Crystal record: YScN2 (I41/amd)

The starting structure is that of ScN (Fm-3m), with 1/2 of the Sc replaced by Y in one ordered arrangement.

We optimised the atoms and lattice with plane-wave PBE in Quantum ESPRESSO, keeping the symmetry. We then ran LAK (VASP) on the result. For comparison we relaxed it with the machine-learned potential PET-OMat-S+D3(BJ) and LDA (VASP).

Computing times, on virtual CPUs of a shared server
Method | k-points | One run
PBE (Quantum ESPRESSO) | 7×7×7 | 3.7 min on 2 CPUs
LDA (VASP) | 7×7×7 | not given
LAK (VASP) | 7×7×7 | not given
PET-OMat-S+D3(BJ) | n/a | under 1 s on 1 CPU
One run is the wall time to compute the 8-atom cell from scratch, at fixed geometry with those k-points, plus any analysis of its bands, orbitals and charges, which differs between methods.

The crystal is tetragonal (I41/amd). Its primitive cell in extended XYZ format, in Å:
8
Lattice="-2.369 2.369 4.692 2.369 -2.369 4.692 2.369 2.369 -4.692" pbc="T T T"
N 2.369 0 4.612
N 2.369 0 0.08
N 0 0 6.958
N 0 0 2.426
Sc 2.369 0 2.346
Sc 0 0 4.692
Y 0 2.369 2.346
Y 0 0 0

Y has 6 N at 2.37 to 2.43 Å; Sc has 6 N at 2.27 to 2.37 Å.

At 0 K, PBE finds it unstable, with imaginary vibration at the zone centre (down to 89i cm⁻¹).

Property | Method and value
Band gap (eV) | PBE gives 0.11, LAK gives 0.68, LDA gives 0.00
Formation energy (eV/atom) | PBE gives −1.762, PET-OMat-S+D3(BJ) gives −1.972, LDA gives −2.142
Volume per atom (Å³) | PBE gives 13.17, PET-OMat-S+D3(BJ) gives 12.85, LDA gives 12.51
Bulk modulus (GPa) | PET-OMat-S+D3(BJ) gives 176
Harmonic-mean electron mass (m_e) | LAK gives 0.251
Harmonic-mean hole mass (m_e) | LAK gives 0.39
Shear modulus (GPa) | PET-OMat-S+D3(BJ) gives 135
Debye temperature from elasticity (K) | PET-OMat-S+D3(BJ) gives 713

The PBE gap is so narrow that the bands may be crossed or inverted.